Tetragonal Ca6VS7O from first principles

This crystal was derived from Ca6VO8 (Fm-3m) by replacing 87.5% of the O by S in an ordered pattern.

How was it computed?
We optimised the atoms and lattice with plane-wave PBEsol in our DFT code, keeping the symmetry. We then ran the hybrid HSE06 (our DFT code) and r2SCAN (VASP) on the result.

Computing times, on virtual CPUs of a shared AMD EPYC server
Method | k-points | One run
PBEsol (our DFT code) | 6×6×6 | 3.7 min on 1 CPU
r2SCAN (VASP) | 6×6×6 | not given
HSE06 (our DFT code) | 6×6×6 | 2.6 min on 16 CPUs
HSE06 (VASP) | 4×4×4 | not given
One run is the wall time to compute the 15-atom cell from scratch, at fixed geometry with those k-points, plus any analysis of its bands, orbitals and charges, which differs between methods.

The formation energy's elemental references include the S8 molecule. The spins were started parallel, and another order may lie lower.

Where are the atoms?
The crystal is tetragonal (I4mm). Its primitive cell in extended XYZ format, in Å:
15
Lattice="0 5.5111 5.5248 5.5111 0 5.5248 5.5111 5.5111 0" pbc="T T T"
S 2.756 2.756 2.737
S 8.267 8.267 8.261
S 2.43 5.511 5.506
S 8.593 5.511 5.506
S 5.511 2.43 5.506
S 5.511 8.593 5.506
S 5.511 5.511 2.59
O 5.511 5.511 8.982
Ca 5.511 8.207 2.77
Ca 2.816 5.511 2.77
Ca 5.511 2.816 2.77
Ca 8.207 5.511 2.77
Ca 2.756 2.756 5.502
Ca 8.267 8.267 11.027
V 5.511 5.511 10.671

What does the calculation predict?
Method | Band gap (eV) | Formation energy (eV/atom) | Spin moment per atom (μB) | Volume per atom (Å³)
PBEsol | 0.71 | −1.997 | 0.07 | 22.37
HSE06 | 2.66 | n/a | 0.07 | n/a
r2SCAN | 1.33 | n/a | 0.07 | n/a

In PBEsol the valence edge is mainly V d; the conduction edge is mainly V d. PBEsol+DMFT in the program w2dynamics has no result, as its Monte Carlo chains stayed in different states.

What is known of its stability?
Its PBEsol energy of mixing from Ca6VO8 and Ca6VS8 in the Fm-3m structure is +14 meV/atom.